Crystal record: TaNbN2 (P-6)

This crystal was derived from TaVN2 (P-6; itself made from TaN by substitution) by replacing V by Nb.

How was it computed?
We optimised the atoms and lattice with plane-wave PBEsol in VASP, keeping the symmetry. For comparison we relaxed it with the machine-learned potential PET-OMAD-S.

Computing times, on virtual CPUs of a shared server
Method | k-points | One run
PBEsol (VASP) | 7×7×6 | 4.3 min on 1 CPU
revTPSS (VASP) | 7×7×6 | 6.1 min on 2 CPUs
PET-OMAD-S | n/a | under 1 s on 1 CPU
One run is the wall time to compute the 12-atom cell from scratch, at fixed geometry with those k-points, plus any analysis of its bands, orbitals and charges, which differs between methods.

The density of states is a broadened average over interpolated bands, and can be 20% or more from the value at the Fermi level itself.

Where are the atoms?
The crystal is hexagonal (P-6). Its primitive cell in fractional coordinates:
a, b, c = 5.189, 5.189, 5.78 Å; α, β, γ = 90°, 90°, 120°
N 0.3933 0.9988 0.749
N 0.6056 0.6067 0.749
N 0.0012 0.3944 0.749
N 0.3933 0.9988 0.251
N 0.6056 0.6067 0.251
N 0.0012 0.3944 0.251
Nb 0 0 0.7486
Nb 0.6667 0.3333 0
Nb 0 0 0.2514
Ta 0.3333 0.6667 0
Ta 0.3333 0.6667 0.5
Ta 0.6667 0.3333 0.5

What does the calculation predict?
Property | PBEsol | PET-OMAD-S
Formation energy (eV/atom) | −1.372 | −1.319
Volume per atom (Å³) | 11.23 | 11.26
Bulk modulus (GPa) | n/a | 286
Density of states within 0.4 eV of E_F (states/eV per atom) | 0.13 | n/a

It has no band gap in PBEsol, and the states at the Fermi level are mainly Nb d and Ta d.

What is known of its stability?
At 0 K, PET-OMAD-S finds no imaginary vibration in a supercell of 48 atoms.